Computed properties of Ta4Nb2C5 (C2/m)

The starting structure is a calculated one, made by putting other elements into a structure from the Materials Project or the Crystallography Open Database and relaxing it with the learned potential PET-OMat.

How was it computed?
Our DFT code relaxed the cell in r2SCAN, with our DFT code's soft PAW datasets, plane waves to 500 eV, Gaussian smearing of 0.1 eV. That geometry also served for the hybrid HSE06 (our DFT code). A copy was also relaxed with PBEsol (our DFT code) and the machine-learned potential PET-OMat-S.

Computing times, on virtual CPUs of a shared AMD EPYC server
Method | k-points | One run
r2SCAN (our DFT code) | 7×7×6 | 73 s on 1 CPU
r2SCAN (VASP) | 7×7×6 | not given
PBEsol (our DFT code) | 7×7×6 | 68 s on 1 CPU
r2SCAN+SOC (our DFT code) | 7×7×6 | 89 s on 2 CPUs
HSE06 (our DFT code) | 7×7×6 | 72 s on 6 CPUs
PET-OMat-S | n/a | under 1 s on 1 CPU
One run is the wall time to compute the 11-atom cell from scratch, at fixed geometry with those k-points, plus any analysis of its bands, orbitals and charges, which differs between methods.

The formation energy's elemental references include diamond-cubic C. HSE06 tends to make a metal's bands too wide and its moments too large, so a GGA is often nearer to measurement. The density of states is a broadened average over interpolated bands, and can be 20% or more from the value at the Fermi level itself.

Where are the atoms?
The crystal is monoclinic, C2/m (No. 12), with a = 5.458 Å, b = 9.445 Å, c = 5.451 Å, β = 109.5°. Its sites are C 2a (0, 0, 0), 4g (0, 0.331, 0), 4h (0, 0.167, 1/2); Nb 4i (0.239, 0, 0.760); Ta 8j (0.242, 0.174, 0.247).

What is known of its stability?
At 0 K, PBEsol finds no imaginary vibration at the zone centre.

What does the calculation predict?
Property | r2SCAN | HSE06 | PBEsol | PET-OMat-S
Formation energy (eV/atom) | −0.757 | n/a | −0.710 | −0.652
Volume per atom (Å³) | 12.04 | n/a | 11.84 | 12.23
Bulk modulus (GPa) | n/a | n/a | 279 | 253
Density of states within 0.4 eV of E_F (states/eV per atom) | 0.33 | 0.29 | 0.34 | n/a
Shear modulus (GPa) | n/a | n/a | 184 | 150
Debye temperature from elasticity (K) | n/a | n/a | 559 | 509
Highest phonon at Γ (cm⁻¹) | n/a | n/a | 705 | 678

It has no band gap in r2SCAN, and the states at the Fermi level are mainly Ta d and Nb d. It has none in HSE06 either.